Relaxed structures: Mg2NiAl3

One point defect at a time was put into Mg2NiAl3: Mg vacancy; Al vacancy; Ni vacancy. The perfect cell has 36 atoms. Its lattice was held, and the atoms relaxed.

A neutral Mg vacancy in Mg2NiAl3 (P63/mmc), 36-atom cell, relaxed in r2SCAN:
{"group": "R3", "cell": {"a": 9.08, "c": 24.414}, "sites": [["Al", "9b", 0.0002, 0.8316, 0.2542], ["Al", "9b", 0.0005, 0.5041, 0.0822], ["Al", "9b", 0.0006, 0.8312, 0.5824], ["Al", "9b", 0.1634, 0.8293, 0.0818], ["Al", "9b", 0.1643, 0.6674, 0.5826], ["Al", "9b", 0.1663, 0.8326, 0.7507], ["Mg", "3a", 0, 0, 0.0194], ["Mg", "3a", 0, 0, 0.1482], ["Mg", "3a", 0, 0, 0.4773], ["Mg", "3a", 0, 0, 0.6858], ["Mg", "3a", 0, 0, 0.8132], ["Mg", "9b", 0.0003, 0.3303, 0.3141], ["Mg", "9b", 0.0015, 0.331, 0.1864], ["Ni", "9b", 0.0005, 0.6523, 0.3332], ["Ni", "9b", 0.0011, 0.6695, 0.1667]]}

A neutral Mg vacancy in Mg2NiAl3 (P63/mmc), 36-atom cell, relaxed in PBEsol:
{"group": "R3", "cell": {"a": 9.088, "c": 24.363}, "sites": [["Al", "9b", 0.0003, 0.8318, 0.2549], ["Al", "9b", 0.0007, 0.5041, 0.0821], ["Al", "9b", 0.0008, 0.8316, 0.5822], ["Al", "9b", 0.1636, 0.8295, 0.0816], ["Al", "9b", 0.1646, 0.6676, 0.5824], ["Al", "9b", 0.1666, 0.8329, 0.7509], ["Mg", "3a", 0, 0, 0.0193], ["Mg", "3a", 0, 0, 0.1486], ["Mg", "3a", 0, 0, 0.4765], ["Mg", "3a", 0, 0, 0.6857], ["Mg", "3a", 0, 0, 0.813], ["Mg", "9b", 0.0003, 0.3307, 0.3141], ["Mg", "9b", 0.0018, 0.3306, 0.1864], ["Ni", "9b", 0.0005, 0.651, 0.3332], ["Ni", "9b", 0.0014, 0.6705, 0.1668]]}

A neutral Al vacancy in Mg2NiAl3 (P63/mmc), 36-atom cell, relaxed in r2SCAN:
{"group": "C2", "cell": {"a": 15.727, "b": 9.08, "c": 9.68, "beta": 122.79}, "sites": [["Al", "2b", 0, 0.75, 0.5], ["Al", "4c", 0.08, 0.3647, 0.0007], ["Al", "4c", 0.0817, 0.9959, 0.4992], ["Al", "4c", 0.0834, 0.8295, 0.9998], ["Al", "4c", 0.0845, 0.4971, 0.4988], ["Al", "4c", 0.1612, 0.0844, 0.9998], ["Al", "4c", 0.168, 0.2482, 0.5051], ["Al", "4c", 0.2488, 0.4948, 0.4993], ["Al", "4c", 0.2491, 0.8373, 0.9991], ["Mg", "4c", 0.0613, 0.2523, 0.6927], ["Mg", "4c", 0.064, 0.0885, 0.1915], ["Mg", "4c", 0.101, 0.7428, 0.3041], ["Mg", "4c", 0.1074, 0.5849, 0.8075], ["Mg", "4c", 0.233, 0.7511, 0.6909], ["Mg", "4c", 0.2358, 0.5846, 0.192], ["Ni", "4c", 0.0828, 0.9133, 0.7509], ["Ni", "4c", 0.0863, 0.4011, 0.2604], ["Ni", "4c", 0.2491, 0.914, 0.2481]]}

A neutral Al vacancy in Mg2NiAl3 (P63/mmc), 36-atom cell, relaxed in PBEsol:
{"group": "C2", "cell": {"a": 15.741, "b": 9.088, "c": 9.669, "beta": 122.87}, "sites": [["Al", "2b", 0, 0.7496, 0.5], ["Al", "4c", 0.08, 0.3665, 0.0006], ["Al", "4c", 0.0818, 0.9958, 0.499], ["Al", "4c", 0.0835, 0.8279, 0.9999], ["Al", "4c", 0.0845, 0.4972, 0.4993], ["Al", "4c", 0.1606, 0.0846, 0.9997], ["Al", "4c", 0.1681, 0.2477, 0.5054], ["Al", "4c", 0.2493, 0.4948, 0.5], ["Al", "4c", 0.2495, 0.8376, 0.9991], ["Mg", "4c", 0.061, 0.2524, 0.6926], ["Mg", "4c", 0.0638, 0.0886, 0.1908], ["Mg", "4c", 0.1006, 0.7406, 0.3029], ["Mg", "4c", 0.1076, 0.5856, 0.808], ["Mg", "4c", 0.2331, 0.7513, 0.6907], ["Mg", "4c", 0.2357, 0.585, 0.1915], ["Ni", "4c", 0.083, 0.9133, 0.751], ["Ni", "4c", 0.0865, 0.4016, 0.2609], ["Ni", "4c", 0.2492, 0.914, 0.248]]}

A neutral Ni vacancy in Mg2NiAl3 (P63/mmc), 36-atom cell, relaxed in r2SCAN:
{"group": "R-3", "cell": {"a": 9.08, "c": 24.414}, "sites": [["Al", "18f", 0.0003, 0.8349, 0.0844], ["Al", "18f", 0.0004, 0.8351, 0.7497], ["Al", "18f", 0.0007, 0.165, 0.5835], ["Mg", "18f", 0, 0.6668, 0.8532], ["Mg", "18f", 0.0003, 0.6623, 0.9799], ["Ni", "3b", 0, 0, 0.5], ["Ni", "6c", 0, 0, 0.1674], ["Ni", "6c", 0, 0, 0.3333]]}

A neutral Ni vacancy in Mg2NiAl3 (P63/mmc), 36-atom cell, relaxed in PBEsol:
{"group": "R-3", "cell": {"a": 9.088, "c": 24.363}, "sites": [["Al", "18f", 0.0001, 0.8348, 0.7498], ["Al", "18f", 0.0006, 0.8348, 0.0842], ["Al", "18f", 0.0007, 0.1651, 0.5835], ["Mg", "18f", 0, 0.3332, 0.1468], ["Mg", "18f", 0.0003, 0.6627, 0.9798], ["Ni", "3b", 0, 0, 0.5], ["Ni", "6c", 0, 0, 0.1672], ["Ni", "6c", 0, 0, 0.3332]]}
